Computed properties of InVO2S2 (Cmmm)

This crystal was modelled from InTaO2S2 (Cmmm; itself made from RuO2 by substitution) by replacing Ta by V.

PBE: plane-wave DFT (VASP), gave the structure
PET-MAD-S 1.6: machine-learned potential, relaxed for itself

Computing times, on virtual CPUs of a shared server
Method | k-points | One run
PBE (VASP) | 7×7×11 | 3.2 min on 1 CPU
LAK (VASP) | 7×7×11 | 6.2 min on 2 CPUs
PET-MAD-S 1.6 | n/a | under 1 s on 1 CPU
One run is the wall time to compute the 6-atom cell from scratch, at fixed geometry with those k-points, plus any analysis of its bands, orbitals and charges, which differs between methods.

A machine-learned potential finds that this structure, once disturbed, distorts and gains at least 90 meV per atom. The density of states is a broadened average over interpolated bands, and can be 20% or more from the value at the Fermi level itself. The formation energy's elemental references include the S8 molecule.

The crystal is orthorhombic (Cmmm). Its primitive cell in JSON:
{"lattice_angstrom": [[3.2888, -4.4004, 0.0], [3.2888, 4.4004, 0.0], [0.0, 0.0, 3.2401]], "species": ["O", "O", "S", "S", "In", "V"], "fractional": [[0.7857, 0.7857, 0.5], [0.2143, 0.2143, 0.5], [0.306, 0.694, 0.0], [0.694, 0.306, 0.0], [0.0, 0.0, 0.0], [0.5, 0.5, 0.5]]}

At 0 K, PET-MAD-S 1.6 finds it unstable, with imaginary vibration at the zone centre (down to 149i cm⁻¹).

Method | Formation energy (eV/atom) | Volume per atom (Å³) | Bulk modulus (GPa) | Density of states at E_F (states/eV per atom)
PBE | −1.118 | 15.63 | n/a | 0.32
PET-MAD-S 1.6 | n/a | 15.19 | 127 | n/a

It has no band gap in PBE, and the states at the Fermi level are mainly S p and V d.